Relaxed structures: SnGe7

One point defect at a time was put into SnGe7: Ge vacancy (site 1 of 7); Ge vacancy (site 3 of 7). The perfect cell has 32 atoms. Its lattice was held, and the atoms relaxed.

A neutral Ge vacancy (site 1 of 7) in SnGe7 (P3m1), 32-atom cell, relaxed in PBEsol (GPAW):
{"group": "P3m1", "cell": {"a": 8.167, "c": 13.474}, "sites": [["Ge", "1a", 0, 0, 0.19], ["Ge", "1a", 0, 0, 0.5204], ["Ge", "1b", "1/3", "2/3", 0.2784], ["Ge", "1b", "1/3", "2/3", 0.4632], ["Ge", "1b", "1/3", "2/3", 0.7937], ["Ge", "1b", "1/3", "2/3", 0.9781], ["Ge", "3d", 0.0018, 0.5009, 0.2159], ["Ge", "3d", 0.2994, 0.1497, 0.9898], ["Ge", "3d", 0.3272, 0.1636, 0.2697], ["Ge", "3d", 0.3303, 0.1652, 0.804], ["Ge", "3d", 0.3305, 0.1653, 0.4575], ["Ge", "3d", 0.501, 0.0019, 0.5203], ["Ge", "3d", 0.5023, 0.0045, 0.0312], ["Sn", "1a", 0, 0, 0.7172], ["Sn", "3d", 0.5022, 0.0044, 0.7197]]}

A neutral Ge vacancy (site 3 of 7) in SnGe7 (P3m1), 32-atom cell, spin-polarized, relaxed in PBEsol (GPAW):
{"group": "P3m1", "cell": {"a": 8.167, "c": 13.474}, "sites": [["Ge", "1a", 0, 0, 0.0737], ["Ge", "1a", 0, 0, 0.5177], ["Ge", "1b", "1/3", "2/3", 0.277], ["Ge", "1b", "1/3", "2/3", 0.4626], ["Ge", "1b", "1/3", "2/3", 0.7903], ["Ge", "1b", "1/3", "2/3", 0.9736], ["Ge", "3d", 0.0011, 0.5006, 0.0346], ["Ge", "3d", 0.3122, 0.1561, 0.2656], ["Ge", "3d", 0.323, 0.1615, 0.9846], ["Ge", "3d", 0.3286, 0.1643, 0.7986], ["Ge", "3d", 0.3317, 0.1658, 0.4531], ["Ge", "3d", 0.5003, 0.0005, 0.2187], ["Ge", "3d", 0.5015, 0.003, 0.5178], ["Sn", "1a", 0, 0, 0.7147], ["Sn", "3d", 0.5021, 0.0042, 0.7175]]}
